Relaxed structures: BaZn2Bi2

One point defect at a time was put into BaZn2Bi2: Ba vacancy; Bi vacancy; Ba interstitial. The perfect cell has 25 atoms. Its lattice was held, and the atoms relaxed.

A neutral Ba vacancy in BaZn2Bi2 (I4/mmm), 25-atom cell, relaxed in r2SCAN:
{"group": "I4/m", "cell": {"a": 11.357, "c": 11.005}, "sites": [["Ba", "8h", 0.0979, 0.2966, 0.5], ["Bi", "4d", 0, 0.5, 0.25], ["Bi", "16i", 0.0975, 0.8025, 0.2418], ["Zn", "4e", 0, 0, 0.3885], ["Zn", "16i", 0.106, 0.3035, 0.1104]]}

A neutral Ba vacancy in BaZn2Bi2 (I4/mmm), 25-atom cell, relaxed in PBEsol:
{"group": "I4/m", "cell": {"a": 11.205, "c": 10.903}, "sites": [["Ba", "8h", 0.0973, 0.2959, 0.5], ["Bi", "4d", 0, 0.5, 0.25], ["Bi", "16i", 0.0977, 0.8022, 0.2414], ["Zn", "4e", 0, 0, 0.3885], ["Zn", "16i", 0.1065, 0.3045, 0.1105]]}

A neutral Bi vacancy in BaZn2Bi2 (I4/mmm), 25-atom cell, relaxed in r2SCAN:
{"group": "I-4", "cell": {"a": 11.357, "c": 11.005}, "sites": [["Ba", "2b", 0, 0, 0.5], ["Ba", "8g", 0.0982, 0.2981, 0.9978], ["Bi", "2d", 0, 0.5, 0.75], ["Bi", "8g", 0.0934, 0.7868, 0.2506], ["Bi", "8g", 0.1019, 0.7993, 0.7493], ["Zn", "4e", 0, 0, 0.1126], ["Zn", "8g", 0.1023, 0.2966, 0.6127], ["Zn", "8g", 0.1042, 0.2956, 0.3894]]}

A neutral Bi vacancy in BaZn2Bi2 (I4/mmm), 25-atom cell, relaxed in PBEsol:
{"group": "I-4", "cell": {"a": 11.205, "c": 10.903}, "sites": [["Ba", "2b", 0, 0, 0.5], ["Ba", "8g", 0.098, 0.2985, 0.9986], ["Bi", "2d", 0, 0.5, 0.75], ["Bi", "8g", 0.0954, 0.7897, 0.2507], ["Bi", "8g", 0.1016, 0.7991, 0.7493], ["Zn", "4e", 0, 0, 0.1125], ["Zn", "8g", 0.1015, 0.2974, 0.6114], ["Zn", "8g", 0.102, 0.2988, 0.3878]]}

A neutral Ba interstitial in BaZn2Bi2 (I4/mmm), 25-atom cell, relaxed in r2SCAN:
26
Lattice="-2.5396 7.6188 -5.5025 7.6188 2.5396 -5.5025 -7.6188 -2.5396 -5.5025" pbc="T T T"
Bi -0.056 7.889 -13.754
Bi -2.367 4.77 -13.674
Zn -2.495 7.09 -12.25
Ba -5.079 5.079 -10.889
Ba 0.085 5.761 -10.921
Bi -0.005 2.541 -10.689
Zn -7.578 2.653 -9.812
Zn -2.58 7.504 -9.813
Zn -2.672 2.436 -9.644
Zn 2.668 2.644 -9.646
Zn 2.542 7.619 -9.579
Bi -5.236 2.463 -8.255
Bi -2.482 4.81 -8.252
Bi -0.172 7.927 -8.171
Bi -2.285 0.035 -8.099
Bi 2.286 5.043 -8.099
Ba 0 2.539 -7.226
Zn -5.078 5.08 -6.781
Zn -4.839 0.082 -6.655
Zn 4.838 4.997 -6.654
Zn -0.044 5.607 -6.746
Ba -2.622 6.94 -5.417
Ba 3.044 2.499 -5.309
Ba -3.044 2.579 -5.31
Bi 0 2.538 -2.948
Bi -2.383 0.077 -2.753

A neutral Ba interstitial in BaZn2Bi2 (I4/mmm), 25-atom cell, relaxed in PBEsol:
26
Lattice="-2.5054 7.5162 -5.4515 7.5162 2.5054 -5.4515 -7.5162 -2.5054 -5.4515" pbc="T T T"
Bi -0.053 7.731 -13.651
Bi -2.367 4.708 -13.553
Zn -2.462 7.011 -12.149
Ba -5.011 5.012 -10.804
Ba 0.074 5.677 -10.816
Bi 0.005 2.501 -10.524
Zn -7.479 2.565 -9.753
Zn -2.542 7.457 -9.751
Zn -2.647 2.402 -9.537
Zn 2.652 2.611 -9.534
Zn 2.503 7.516 -9.519
Bi -5.162 2.452 -8.165
Bi -2.454 4.795 -8.199
Bi -0.14 7.821 -8.103
Bi -2.292 0.03 -8.036
Bi 2.292 4.983 -8.035
Ba 0 2.507 -7.149
Zn -5.013 5.009 -6.698
Zn -0.045 5.518 -6.7
Zn -4.807 0.091 -6.561
Zn 4.81 4.92 -6.563
Ba -2.583 6.844 -5.367
Ba -2.965 2.541 -5.282
Ba 2.966 2.47 -5.283
Bi 0 2.507 -2.891
Bi -2.354 0.053 -2.712
